Relaxed structures: Mo3VSe3Te5

In Mo3VSe3Te5, every Mo atom was replaced by Ti, Sn or W. Each began in the structure of Mo3VSe3Te5, and the atoms and the lattice relaxed within its symmetry.

Ti3VSe3Te5 (P3m1), spin-polarized, relaxed in rev-vdW-DF2 (VASP):
{"group": "P3m1", "cell": {"a": 3.597, "c": 26.564}, "sites": [["Se", "1b", "1/3", "2/3", 0.9424], ["Se", "1c", "2/3", "1/3", 0.0561], ["Se", "1c", "2/3", "1/3", 0.6934], ["Te", "1b", "1/3", "2/3", 0.3028], ["Te", "1b", "1/3", "2/3", 0.4401], ["Te", "1b", "1/3", "2/3", 0.8153], ["Te", "1c", "2/3", "1/3", 0.1777], ["Te", "1c", "2/3", "1/3", 0.5663], ["Ti", "1b", "1/3", "2/3", 0.6377], ["Ti", "1c", "2/3", "1/3", 0.3716], ["Ti", "1c", "2/3", "1/3", 0.8867], ["V", "1b", "1/3", "2/3", 0.1099]]}

Sn3VSe3Te5 (P3m1), spin-polarized, unstable to distortion according to a learned potential, relaxed in rev-vdW-DF2 (VASP):
{"group": "P3m1", "cell": {"a": 3.875, "c": 25.399}, "sites": [["Se", "1b", "1/3", "2/3", 0.9532], ["Se", "1c", "2/3", "1/3", 0.06], ["Se", "1c", "2/3", "1/3", 0.7039], ["Sn", "1b", "1/3", "2/3", 0.6374], ["Sn", "1c", "2/3", "1/3", 0.3672], ["Sn", "1c", "2/3", "1/3", 0.8876], ["Te", "1b", "1/3", "2/3", 0.2926], ["Te", "1b", "1/3", "2/3", 0.4593], ["Te", "1b", "1/3", "2/3", 0.8012], ["Te", "1c", "2/3", "1/3", 0.1788], ["Te", "1c", "2/3", "1/3", 0.547], ["V", "1b", "1/3", "2/3", 0.1118]]}

W3VSe3Te5 (P3m1), spin-polarized, relaxed in rev-vdW-DF2 (VASP):
{"group": "P3m1", "cell": {"a": 3.455, "c": 27.259}, "sites": [["Se", "1b", "1/3", "2/3", 0.9425], ["Se", "1c", "2/3", "1/3", 0.056], ["Se", "1c", "2/3", "1/3", 0.6946], ["Te", "1b", "1/3", "2/3", 0.3047], ["Te", "1b", "1/3", "2/3", 0.4409], ["Te", "1b", "1/3", "2/3", 0.8147], ["Te", "1c", "2/3", "1/3", 0.178], ["Te", "1c", "2/3", "1/3", 0.5667], ["V", "1b", "1/3", "2/3", 0.1106], ["W", "1b", "1/3", "2/3", 0.6352], ["W", "1c", "2/3", "1/3", 0.3729], ["W", "1c", "2/3", "1/3", 0.8833]]}

Sn3VSe3Te5 (P3m1), held on the lattice of Mo3VSe3Te5, spin-polarized, relaxed in r2SCAN+rVV10 (VASP):
{"group": "P3m1", "cell": {"a": 3.47, "c": 27.436}, "sites": [["Se", "1b", "1/3", "2/3", 0.9568], ["Se", "1c", "2/3", "1/3", 0.0554], ["Se", "1c", "2/3", "1/3", 0.7058], ["Sn", "1b", "1/3", "2/3", 0.6422], ["Sn", "1c", "2/3", "1/3", 0.3677], ["Sn", "1c", "2/3", "1/3", 0.8946], ["Te", "1b", "1/3", "2/3", 0.2852], ["Te", "1b", "1/3", "2/3", 0.4509], ["Te", "1b", "1/3", "2/3", 0.8058], ["Te", "1c", "2/3", "1/3", 0.1737], ["Te", "1c", "2/3", "1/3", 0.5534], ["V", "1b", "1/3", "2/3", 0.1084]]}

Sn3VSe3Te5 (P3m1), held on the lattice of Mo3VSe3Te5, spin-polarized, relaxed in rev-vdW-DF2 (VASP):
{"group": "P3m1", "cell": {"a": 3.456, "c": 27.171}, "sites": [["Se", "1b", "1/3", "2/3", 0.9603], ["Se", "1c", "2/3", "1/3", 0.0539], ["Se", "1c", "2/3", "1/3", 0.712], ["Sn", "1b", "1/3", "2/3", 0.6438], ["Sn", "1c", "2/3", "1/3", 0.367], ["Sn", "1c", "2/3", "1/3", 0.895], ["Te", "1b", "1/3", "2/3", 0.2796], ["Te", "1b", "1/3", "2/3", 0.4547], ["Te", "1b", "1/3", "2/3", 0.8023], ["Te", "1c", "2/3", "1/3", 0.1727], ["Te", "1c", "2/3", "1/3", 0.5521], ["V", "1b", "1/3", "2/3", 0.1066]]}
